Relaxed structures: Ba3SrO4

A uniaxial stress strained Ba3SrO4 along [001]. Positive strain is tensile. The atoms and the rest of the lattice relaxed, so that the only stress is the imposed one.

Ba3SrO4 (Pm-3m), relaxed in PBE (Quantum ESPRESSO):
{"group": "Pm-3m", "cell": {"a": 5.485}, "sites": [["Ba", "3c", 0, 0.5, 0.5], ["O", "1b", 0.5, 0.5, 0.5], ["O", "3d", 0, 0, 0.5], ["Sr", "1a", 0, 0, 0]]}

Ba3SrO4 (Pm-3m), +1.5% uniaxial strain along [001], relaxed in PBE (Quantum ESPRESSO):
{"group": "P4/mmm", "cell": {"a": 5.464, "c": 5.567}, "sites": [["Ba", "1c", 0.5, 0.5, 0], ["Ba", "2e", 0, 0.5, 0.5], ["O", "1b", 0, 0, 0.5], ["O", "1d", 0.5, 0.5, 0.5], ["O", "2f", 0, 0.5, 0], ["Sr", "1a", 0, 0, 0]]}

Ba3SrO4 (Pm-3m), +3% uniaxial strain along [001], relaxed in PBE (Quantum ESPRESSO):
{"group": "P4/mmm", "cell": {"a": 5.444, "c": 5.65}, "sites": [["Ba", "1c", 0.5, 0.5, 0], ["Ba", "2e", 0, 0.5, 0.5], ["O", "1b", 0, 0, 0.5], ["O", "1d", 0.5, 0.5, 0.5], ["O", "2f", 0, 0.5, 0], ["Sr", "1a", 0, 0, 0]]}

Ba3SrO4 (Pm-3m), +4.5% uniaxial strain along [001], relaxed in PBE (Quantum ESPRESSO):
{"group": "P4/mmm", "cell": {"a": 5.426, "c": 5.732}, "sites": [["Ba", "1c", 0.5, 0.5, 0], ["Ba", "2e", 0, 0.5, 0.5], ["O", "1b", 0, 0, 0.5], ["O", "1d", 0.5, 0.5, 0.5], ["O", "2f", 0, 0.5, 0], ["Sr", "1a", 0, 0, 0]]}

Ba3SrO4 (Pm-3m), +4.5% uniaxial strain along [001], other dimensions held, relaxed in PBE (Quantum ESPRESSO):
{"group": "P4/mmm", "cell": {"a": 5.485, "c": 5.732}, "sites": [["Ba", "1c", 0.5, 0.5, 0], ["Ba", "2e", 0, 0.5, 0.5], ["O", "1b", 0, 0, 0.5], ["O", "1d", 0.5, 0.5, 0.5], ["O", "2f", 0, 0.5, 0], ["Sr", "1a", 0, 0, 0]]}
